Relaxed structures: Ta2NbW3C6

One point defect at a time was put into Ta2NbW3C6: Ta vacancy (site 2 of 2); W vacancy (site 2 of 3); W vacancy (site 3 of 3). The perfect cell has 24 atoms. Its lattice was held, and the atoms relaxed.

Ta2NbW3C6 (Cm), relaxed in r2SCAN (VASP):
{"group": "Cm", "cell": {"a": 5.962, "b": 5.72, "c": 7.869, "beta": 100.82}, "sites": [["C", "4b", 0.0549, 0.2449, 0.2216], ["C", "4b", 0.2228, 0.2456, 0.8886], ["C", "4b", 0.3888, 0.2403, 0.5561], ["Nb", "2a", 0.3351, 0.5, 0.3328], ["Ta", "2a", 0.1676, 0.5, 0.6669], ["Ta", "2a", 0.498, 0, 0.9999], ["W", "2a", 0.0051, 0, 0], ["W", "2a", 0.1665, 0, 0.6671], ["W", "2a", 0.328, 0, 0.3339]]}

Ta2NbW3C6 (Cm), relaxed in PBEsol (VASP):
{"group": "Cm", "cell": {"a": 5.921, "b": 5.701, "c": 7.817, "beta": 100.82}, "sites": [["C", "4b", 0.0549, 0.245, 0.2219], ["C", "4b", 0.2228, 0.2454, 0.8887], ["C", "4b", 0.3887, 0.2414, 0.5558], ["Nb", "2a", 0.3344, 0.5, 0.3331], ["Ta", "2a", 0.1675, 0.5, 0.6668], ["Ta", "2a", 0.499, 0, 0], ["W", "2a", 0.0041, 0, 0.0001], ["W", "2a", 0.1664, 0, 0.6669], ["W", "2a", 0.329, 0, 0.3337]]}

A neutral Ta vacancy (site 2 of 2) in Ta2NbW3C6 (Cm), 24-atom cell, relaxed in r2SCAN (VASP):
23
Lattice="0 5.72 0 -5.9623 0 -0.0051 1.4973 -2.86 7.7307" pbc="T T T"
W -3.02 2.86 0.003
C -2.983 1.428 1.718
C -0.013 1.393 1.709
C -2.983 4.292 1.718
C -0.013 4.327 1.709
W -4.533 0 2.626
Nb -1.472 0 2.632
Nb -4.442 2.86 2.569
W -1.534 2.86 2.569
C -1.397 -1.533 4.248
C -1.397 1.533 4.248
C -4.532 -1.414 4.261
C -4.532 1.414 4.261
W -0.018 0 5.063
W -2.963 2.86 5.149
Ta 0.012 2.86 5.191
C 0 -1.337 6.845
C 0 1.337 6.845
C -2.967 -1.501 6.967
C -2.967 1.501 6.967
Ta -4.429 0 7.711
W -4.433 2.86 7.716
Ta -1.47 2.86 7.709

A neutral Ta vacancy (site 2 of 2) in Ta2NbW3C6 (Cm), 24-atom cell, relaxed in PBEsol (VASP):
23
Lattice="0 5.7008 0 -5.9211 0 -0.0049 1.4866 -2.8504 7.6787" pbc="T T T"
C -2.964 1.43 1.704
C -0.013 1.391 1.699
C -2.964 4.271 1.704
C -0.013 4.31 1.699
W -4.491 0 2.602
Nb -1.472 0 2.616
Nb -4.418 2.85 2.555
W -1.516 2.85 2.551
C -1.393 -1.522 4.223
C -4.494 -1.407 4.237
C -4.494 1.407 4.237
C -1.393 1.522 4.223
W -0.021 0 5.039
W -2.947 2.85 5.118
Ta 0.016 2.85 5.154
C 0 -1.341 6.804
C 0 1.341 6.804
C -2.947 -1.493 6.907
C -2.947 1.493 6.907
W -4.409 -2.85 7.673
Ta -4.399 0 7.652
W -1.512 0 7.668
Ta -1.457 2.85 7.666

A neutral W vacancy (site 2 of 3) in Ta2NbW3C6 (Cm), 24-atom cell, relaxed in r2SCAN (VASP):
23
Lattice="0 5.72 0 -5.9623 0 -0.0051 1.4973 -2.86 7.7307" pbc="T T T"
W -5.941 0 -0.005
W -2.91 2.86 0.013
C 0.019 1.364 1.714
C -2.975 1.459 1.708
C -2.975 4.261 1.708
C 0.019 4.356 1.714
Nb -4.482 2.86 2.546
W -4.427 0 2.607
Nb -1.503 0 2.646
W -1.469 2.86 2.552
C -4.402 -1.458 4.241
C -4.402 1.458 4.241
C -1.617 1.563 4.217
C -1.617 4.157 4.217
Ta -2.984 0 5.067
Ta 0.035 2.86 5.141
W -2.976 2.86 5.179
C -2.969 -1.38 6.853
C -2.969 1.38 6.853
C 0.01 -1.502 7.032
C 0.01 1.502 7.032
Ta 1.451 0 7.716
Ta -1.521 2.86 7.716

A neutral W vacancy (site 2 of 3) in Ta2NbW3C6 (Cm), 24-atom cell, relaxed in PBEsol (VASP):
23
Lattice="0 5.7008 0 -5.9211 0 -0.0049 1.4866 -2.8504 7.6787" pbc="T T T"
W -5.903 0 -0.001
W -2.894 2.85 0.003
C 0.018 1.365 1.7
C -2.954 1.452 1.699
C -2.954 4.248 1.699
C 0.018 4.335 1.7
Nb -4.449 2.85 2.533
W -1.464 2.85 2.532
W -4.404 0 2.597
Nb -1.486 0 2.623
C -1.602 -1.55 4.19
C -4.372 -1.448 4.215
C -4.372 1.448 4.215
C -1.602 1.55 4.19
Ta -2.952 0 5.042
W -2.962 2.85 5.142
Ta 0.025 2.85 5.11
C -2.949 -1.384 6.811
C -2.949 1.384 6.811
C 0.009 -1.487 6.974
C 0.009 1.487 6.974
Ta 1.447 0 7.657
Ta -1.508 2.85 7.671

A neutral W vacancy (site 3 of 3) in Ta2NbW3C6 (Cm), 24-atom cell, relaxed in r2SCAN (VASP):
23
Lattice="0 5.72 0 -5.9623 0 -0.0051 1.4973 -2.86 7.7307" pbc="T T T"
Ta -2.955 0 0.051
W -0.027 0 0.069
C -2.855 1.55 1.631
C -2.855 4.17 1.631
C -0.083 1.48 1.651
C -0.083 4.24 1.651
Nb -1.477 0 2.498
Nb -4.486 2.86 2.579
W -1.497 2.86 2.595
C -1.488 -1.404 4.282
C -1.488 1.404 4.282
C -4.469 -1.469 4.454
C -4.469 1.469 4.454
Ta -3.009 0 5.141
W -2.98 2.86 5.145
Ta -0.03 2.86 5.148
W 0.063 0 5.158
C -2.981 -1.503 6.872
C -0.002 -1.409 6.864
C -0.002 1.409 6.864
C -2.981 1.503 6.872
Ta -4.454 0 7.68
W -1.491 0 7.718

A neutral W vacancy (site 3 of 3) in Ta2NbW3C6 (Cm), 24-atom cell, relaxed in PBEsol (VASP):
23
Lattice="0 5.7008 0 -5.9211 0 -0.0049 1.4866 -2.8504 7.6787" pbc="T T T"
Ta -2.943 0 0.055
W -0.023 0 0.061
C -2.838 1.537 1.627
C -0.082 1.467 1.642
C -2.838 4.163 1.627
C -0.082 4.234 1.642
Nb -1.47 0 2.491
Nb -4.447 2.85 2.567
W -1.48 2.85 2.576
C -1.478 -1.406 4.256
C -1.478 1.406 4.256
C -4.441 -1.458 4.411
C -4.441 1.458 4.411
Ta -2.988 0 5.1
W 0.054 0 5.112
W -2.959 2.85 5.114
Ta -0.028 2.85 5.122
C -2.96 -1.491 6.822
C -0.002 -1.403 6.819
C -0.002 1.403 6.819
C -2.96 1.491 6.822
Ta -4.424 0 7.634
W -1.476 0 7.663
